Computed properties of FeCoPt4 (P21/m)

This crystal was built from FeCoNi4 (P21/m) by replacing Ni by Pt.

We optimised the atoms and lattice with plane-wave r2SCAN in our DFT code, keeping the symmetry. We then ran the hybrid HSE06 (our DFT code) on the result. For comparison we relaxed it with PBEsol (our DFT code) and the machine-learned potential PET-OMat-S.

Computing times, on virtual CPUs of a shared AMD EPYC server
Method | k-points | One run
r2SCAN (our DFT code) | 8×7×6 | 2.6 min on 4 CPUs
r2SCAN (VASP) | 8×7×6 | not given
PBEsol (our DFT code) | 8×7×6 | 2 min on 2 CPUs
r2SCAN (our DFT code, second run) | 8×7×6 | 2.5 min on 2 CPUs
HSE06 (our DFT code) | 8×7×6 | 4.7 min on 16 CPUs
PET-OMat-S | n/a | under 1 s on 1 CPU
PBEsol+DMFT (w2dynamics) | 8×6×6 | not given
One run is the wall time to compute the 12-atom cell from scratch, at fixed geometry with those k-points, plus any analysis of its bands, orbitals and charges, which differs between methods. DMFT's k-points and times are for primitive cells, which can have fewer atoms, and one run covers its bands and all the iterations of its loop.

r2SCAN tends to overstate a metal's moments. HSE06 tends to make a metal's bands too wide and its moments too large, so a GGA is often nearer to measurement. The density of states is a broadened average over interpolated bands, and can be 20% or more from the value at the Fermi level itself. Bulk FeCoPt4 was computed with parallel spins. At its relaxed geometry under PBEsol, the lower of two antiparallel starts ends about 50 meV per magnetic atom higher, and no other order was tried.

The crystal is monoclinic (P21/m). Its primitive cell in POSCAR format:
FeCoPt4
1.0
4.7266 0 -0.0311
0 5.4451 0
-0.0588 0 6.6749
Fe Co Pt
2 2 8
Direct
0.1655 0.25 0.668
0.8345 0.75 0.332
0 0 0
0 0.5 0
0.4848 0.25 0.996
0.5152 0.75 0.004
0.8307 0.25 0.3318
0.1693 0.75 0.6682
0.322 0.9986 0.3283
0.678 0.0014 0.6717
0.678 0.4986 0.6717
0.322 0.5014 0.3283

Property | r2SCAN | HSE06 | PBEsol | PET-OMat-S
Formation energy (eV/atom) | −0.184 | n/a | −0.096 | −0.125
Spin moment per atom (μB) | 1.09 | 1.18 | 0.98 | n/a
Volume per atom (Å³) | 14.32 | n/a | 13.91 | 14.46
Bulk modulus (GPa) | n/a | n/a | n/a | 116
Density of states within 0.4 eV of E_F (states/eV per atom) | 0.82 | 0.42 | 1.05 | n/a

It has no band gap in r2SCAN, and the states at the Fermi level are mainly Pt d and Co d. It has none in HSE06 either. The force field EAM disagrees on the bulk modulus, giving 260 GPa. Dynamical mean-field theory (PBEsol+DMFT in w2dynamics; U = 7.3 eV and J = 0.88 eV on Co d; U = 6.6 eV and J = 0.82 eV on Fe d) describes the paramagnet at 600 K. Such results depend on U and J. The paramagnet is a bad metal, in which d electrons of Fe scatter too strongly to form quasiparticles, so it has no mass enhancement. It has unscreened d moments of up to 2.8 μB.

At 0 K, PET-OMat-S finds no imaginary vibration in a supercell of 48 atoms.